Relaxed structures: Sb2Se2Te

In Sb2Se2Te, a fraction x of the Se atoms was replaced by S. Every composition used one cell of 10 atoms with 4 of these sites, and the atoms and the lattice relaxed.

Sb2Se2Te (Cm), relaxed in PBE+D3(BJ) (VASP):
{"group": "Cm", "cell": {"a": 7.115, "b": 4.106, "c": 9.845, "beta": 103.88}, "sites": [["Sb", "2a", 0.0993, 0.5, 0.7972], ["Sb", "2a", 0.3924, 0, 0.1771], ["Se", "2a", 0.2785, 0.5, 0.3371], ["Se", "2a", 0.4966, 0.5, 0.9903], ["Te", "2a", 0.2041, 0, 0.6109]]}

Sb2Se2Te (Cm), relaxed in r2SCAN+D4 (VASP):
{"group": "Cm", "cell": {"a": 7.13, "b": 4.114, "c": 10.199, "beta": 103.45}, "sites": [["Sb", "2a", 0.1009, 0.5, 0.8031], ["Sb", "2a", 0.3911, 0, 0.1719], ["Se", "2a", 0.2741, 0.5, 0.3232], ["Se", "2a", 0.4964, 0.5, 0.9896], ["Te", "2a", 0.2084, 0, 0.6249]]}

Sb2Se2Te (Cm), relaxed in LDA (SIESTA):
{"group": "Cm", "cell": {"a": 7.155, "b": 4.128, "c": 9.779, "beta": 104.07}, "sites": [["Sb", "2a", 0.0984, 0.5, 0.7946], ["Sb", "2a", 0.3928, 0, 0.1784], ["Se", "2a", 0.2797, 0.5, 0.3406], ["Se", "2a", 0.4967, 0.5, 0.9907], ["Te", "2a", 0.2033, 0, 0.6085]]}

Sb4Se3STe2 (Pm), relaxed in PBE+D3(BJ) (VASP):
{"group": "Pm", "cell": {"a": 7.068, "b": 4.08, "c": 9.785, "beta": 103.83}, "sites": [["S", "1b", 0.4988, 0.5, 0.9922], ["Sb", "1a", 0.395, 0, 0.1693], ["Sb", "1a", 0.5969, 0, 0.807], ["Sb", "1b", 0.1036, 0.5, 0.7978], ["Sb", "1b", 0.8871, 0.5, 0.1743], ["Se", "1a", 0.7771, 0, 0.338], ["Se", "1a", 0.9954, 0, 0.9887], ["Se", "1b", 0.2782, 0.5, 0.33], ["Te", "1a", 0.2055, 0, 0.6088], ["Te", "1b", 0.704, 0.5, 0.6193]]}

Sb4Se3STe2 (Pm), relaxed in r2SCAN+D4 (VASP):
{"group": "Pm", "cell": {"a": 7.091, "b": 4.091, "c": 10.132, "beta": 103.42}, "sites": [["S", "1b", 0.5028, 0.5, 0.9924], ["Sb", "1a", 0.3942, 0, 0.1666], ["Sb", "1a", 0.5998, 0, 0.8137], ["Sb", "1b", 0.1028, 0.5, 0.8014], ["Sb", "1b", 0.8838, 0.5, 0.1677], ["Se", "1a", 0.7714, 0, 0.3237], ["Se", "1a", 0.9935, 0, 0.9876], ["Se", "1b", 0.2758, 0.5, 0.3175], ["Te", "1a", 0.2093, 0, 0.6221], ["Te", "1b", 0.7083, 0.5, 0.6326]]}

Sb4Se3STe2 (Pm), relaxed in LDA (SIESTA):
{"group": "Pm", "cell": {"a": 7.102, "b": 4.101, "c": 9.716, "beta": 103.99}, "sites": [["S", "1b", 0.4985, 0.5, 0.992], ["Sb", "1a", 0.3955, 0, 0.1698], ["Sb", "1a", 0.5961, 0, 0.8051], ["Sb", "1b", 0.1036, 0.5, 0.7958], ["Sb", "1b", 0.8868, 0.5, 0.1755], ["Se", "1a", 0.7779, 0, 0.3413], ["Se", "1a", 0.9957, 0, 0.9891], ["Se", "1b", 0.2793, 0.5, 0.3328], ["Te", "1a", 0.2051, 0, 0.6067], ["Te", "1b", 0.7034, 0.5, 0.6172]]}

Sb2SeSTe (Pm), relaxed in PBE+D3(BJ) (VASP):
{"group": "Pm", "cell": {"a": 7.015, "b": 4.056, "c": 9.736, "beta": 103.57}, "sites": [["S", "1a", 0.7701, 0, 0.3175], ["S", "1a", 0.9973, 0, 0.9971], ["Sb", "1a", 0.3951, 0, 0.1797], ["Sb", "1a", 0.6039, 0, 0.7947], ["Sb", "1b", 0.0961, 0.5, 0.8084], ["Sb", "1b", 0.8919, 0.5, 0.1727], ["Se", "1b", 0.2806, 0.5, 0.3437], ["Se", "1b", 0.4974, 0.5, 0.9888], ["Te", "1a", 0.2011, 0, 0.6182], ["Te", "1b", 0.7083, 0.5, 0.6045]]}

Sb2SeSTe (Pm), relaxed in r2SCAN+D4 (VASP):
{"group": "Pm", "cell": {"a": 7.052, "b": 4.071, "c": 10.053, "beta": 103.15}, "sites": [["S", "1a", 0.7624, 0, 0.3054], ["S", "1a", 0.9889, 0, 0.9941], ["Sb", "1a", 0.3988, 0, 0.1793], ["Sb", "1a", 0.6081, 0, 0.8046], ["Sb", "1b", 0.0971, 0.5, 0.8085], ["Sb", "1b", 0.8876, 0.5, 0.1639], ["Se", "1b", 0.2794, 0.5, 0.3313], ["Se", "1b", 0.4999, 0.5, 0.9893], ["Te", "1a", 0.2077, 0, 0.6296], ["Te", "1b", 0.7119, 0.5, 0.6195]]}

Sb2SeSTe (Pm), relaxed in LDA (SIESTA):
{"group": "Pm", "cell": {"a": 7.049, "b": 4.076, "c": 9.639, "beta": 103.74}, "sites": [["S", "1a", 0.7716, 0, 0.3229], ["S", "1a", 0.9976, 0, 0.9973], ["Sb", "1a", 0.3942, 0, 0.1803], ["Sb", "1a", 0.6039, 0, 0.7913], ["Sb", "1b", 0.0953, 0.5, 0.8067], ["Sb", "1b", 0.892, 0.5, 0.175], ["Se", "1b", 0.281, 0.5, 0.3471], ["Se", "1b", 0.4977, 0.5, 0.9888], ["Te", "1a", 0.2, 0, 0.6154], ["Te", "1b", 0.7084, 0.5, 0.6005]]}

Sb4SeS3Te2 (Pm), relaxed in PBE+D3(BJ) (VASP):
{"group": "Pm", "cell": {"a": 6.991, "b": 4.034, "c": 9.654, "beta": 103.84}, "sites": [["S", "1a", 0.0011, 0, 0.9912], ["S", "1b", 0.2679, 0.5, 0.318], ["S", "1b", 0.493, 0.5, 0.9941], ["Sb", "1a", 0.3849, 0, 0.1693], ["Sb", "1a", 0.6019, 0, 0.8088], ["Sb", "1b", 0.1035, 0.5, 0.8055], ["Sb", "1b", 0.8965, 0.5, 0.1724], ["Se", "1a", 0.7816, 0, 0.337], ["Te", "1a", 0.2086, 0, 0.6134], ["Te", "1b", 0.7028, 0.5, 0.6159]]}

Sb4SeS3Te2 (Pm), relaxed in r2SCAN+D4 (VASP):
{"group": "Pm", "cell": {"a": 7.2, "b": 4.042, "c": 9.946, "beta": 103.42}, "sites": [["S", "1a", 0.0246, 0, 0.9938], ["S", "1b", 0.2438, 0.5, 0.303], ["S", "1b", 0.4681, 0.5, 0.9894], ["Sb", "1a", 0.3609, 0, 0.1566], ["Sb", "1a", 0.6, 0, 0.8025], ["Sb", "1b", 0.1183, 0.5, 0.8169], ["Sb", "1b", 0.8952, 0.5, 0.1789], ["Se", "1a", 0.7955, 0, 0.3304], ["Te", "1a", 0.223, 0, 0.6274], ["Te", "1b", 0.7124, 0.5, 0.6265]]}

Sb4SeS3Te2 (Pm), relaxed in LDA (SIESTA):
{"group": "Pm", "cell": {"a": 7.017, "b": 4.05, "c": 9.553, "beta": 104.05}, "sites": [["S", "1a", 0.9996, 0, 0.9905], ["S", "1b", 0.2703, 0.5, 0.3232], ["S", "1b", 0.4946, 0.5, 0.9946], ["Sb", "1a", 0.3857, 0, 0.1715], ["Sb", "1a", 0.6017, 0, 0.8081], ["Sb", "1b", 0.1027, 0.5, 0.8028], ["Sb", "1b", 0.8961, 0.5, 0.1717], ["Se", "1a", 0.7817, 0, 0.3397], ["Te", "1a", 0.208, 0, 0.6098], ["Te", "1b", 0.7014, 0.5, 0.6135]]}

Sb2S2Te (Cm), relaxed in PBE+D3(BJ) (VASP):
{"group": "Cm", "cell": {"a": 6.944, "b": 4.009, "c": 9.582, "beta": 103.93}, "sites": [["S", "2a", 0.0018, 0, 0.0046], ["S", "2a", 0.2254, 0, 0.6749], ["Sb", "2a", 0.1076, 0.5, 0.8242], ["Sb", "2a", 0.3981, 0, 0.1943], ["Te", "2a", 0.2962, 0.5, 0.3893]]}

Sb2S2Te (Cm), relaxed in LDA (SIESTA):
{"group": "Cm", "cell": {"a": 6.973, "b": 4.027, "c": 9.436, "beta": 104.2}, "sites": [["S", "2a", 0.0017, 0, 0.0045], ["S", "2a", 0.2234, 0, 0.6686], ["Sb", "2a", 0.1072, 0.5, 0.8226], ["Sb", "2a", 0.399, 0, 0.1972], ["Te", "2a", 0.2978, 0.5, 0.3944]]}
